Ca3SnGe2Te6 (P1)

This crystal was built from CaGeTe2 (Pm) by replacing 33.3% of the Ge by Sn in an ordered pattern.

We optimised the atoms and lattice with plane-wave PBEsol in our DFT code. We then ran the hybrid HSE06 (VASP) on the result. For comparison we relaxed it with the machine-learned potential PET-MAD-S 1.6.

Computing times, on virtual CPUs of a shared AMD EPYC server
Method | k-points | One run
PBEsol (our DFT code) | 5×4×3 | 2.5 min on 1 CPU
OFR2 (VASP) | 5×4×3 | not given
r2SCAN (GPAW) | 5×4×3 | not given
PBE0 (VASP) | 3×2×2 | not given
HSE06 (VASP) | 3×2×2 | not given
PET-MAD-S 1.6 | n/a | under 1 s on 1 CPU
One run is the wall time to compute the 12-atom cell from scratch, at fixed geometry with those k-points, plus any analysis of its bands, orbitals and charges, which differs between methods.

Spin-orbit coupling is left out of the properties listed below, though the crystal holds Te.

Band gap (eV): PBEsol gives 0.72, HSE06 gives 0.98
Formation energy (eV/atom): PBEsol gives −0.883, PET-MAD-S 1.6 gives −1.011
Volume per atom (Å³): PBEsol gives 30.06, PET-MAD-S 1.6 gives 31.48
Bulk modulus (GPa): PBEsol gives 36, PET-MAD-S 1.6 gives 34
Harmonic-mean hole mass (m_e): PBEsol gives 0.15
Shear modulus (GPa): PBEsol gives 20, PET-MAD-S 1.6 gives 23

In PBEsol the gap is direct in this ordered cell; the valence edge is mainly Te p and Sn s; the conduction edge is mainly Ge p and Sn p.

At 0 K, PBEsol finds no imaginary vibration at the zone centre.

Triclinic, P1 (No. 1), with a = 6.226 Å, b = 7.594 Å, c = 8.741 Å, α = 107.0°, β = 90.0°, γ = 113.0°
Ca (0.001, 0.003, 0.000), (0.667, 0.335, 0.333), (0.334, 0.669, 0.667)
Sn (0.036, 0.036, 0.506)
Ge (0.725, 0.374, 0.842), (0.397, 0.711, 0.171)
Te (0.508, 0.999, 0.494), (0.164, 0.348, 0.844), (0.826, 0.663, 0.158), (0.172, 0.345, 0.330), (0.831, 0.658, 0.673), (0.501, 0.999, 0.003)